Relaxed structures: ZrTi2N3

One point defect at a time was put into ZrTi2N3: N vacancy (site 1 of 4); Ti vacancy (site 3 of 3). The perfect cell has 24 atoms. Its lattice was held, and the atoms relaxed.

A neutral N vacancy (site 1 of 4) in ZrTi2N3 (P2/m), 24-atom cell, relaxed in PBEsol (VASP):
23
Lattice="-3.0703 0.0118 -5.3157 -3.0703 -0.0118 5.3157 3.0703 7.5141 0" pbc="T T T"
Zr -1.546 2.48 -4.422
N -3.07 1.167 -3.473
N -1.531 3.766 -2.664
Ti -3.07 2.498 -1.783
N -4.586 1.197 -0.93
N -1.554 1.197 -0.93
Zr -1.543 5.039 -0.897
N -3.07 3.772 -0.024
N 0 3.755 -0.005
Ti -3.07 7.485 0.01
Ti -3.07 0.038 0.087
Zr -1.524 2.468 0.894
N -1.548 6.301 0.945
N 1.548 6.301 0.945
Ti -3.07 4.982 1.697
N -3.07 1.166 1.831
Ti 0 5.081 1.772
Ti -4.543 0.03 2.639
Ti -1.598 0.03 2.639
N -1.539 3.755 2.651
Ti -3.07 2.419 3.549
N 0 6.331 3.5
Zr -1.527 5.028 4.419

A neutral Ti vacancy (site 3 of 3) in ZrTi2N3 (P2/m), 24-atom cell, relaxed in PBEsol (VASP):
{"group": "C2/m", "cell": {"a": 10.631, "b": 6.141, "c": 9.195, "beta": 125.19}, "sites": [["N", "4h", 0, 0.2551, 0.5], ["N", "4i", 0.0826, 0.5, 0.8401], ["N", "4i", 0.0849, 0, 0.8344], ["N", "4i", 0.2492, 0, 0.4965], ["N", "8j", 0.1616, 0.2594, 0.1616], ["Ti", "2b", 0, 0.5, 0], ["Ti", "4e", 0.25, 0.25, 0], ["Ti", "8j", 0.0744, 0.2433, 0.314], ["Zr", "4i", 0.1675, 0, 0.6621], ["Zr", "4i", 0.1767, 0.5, 0.6778]]}
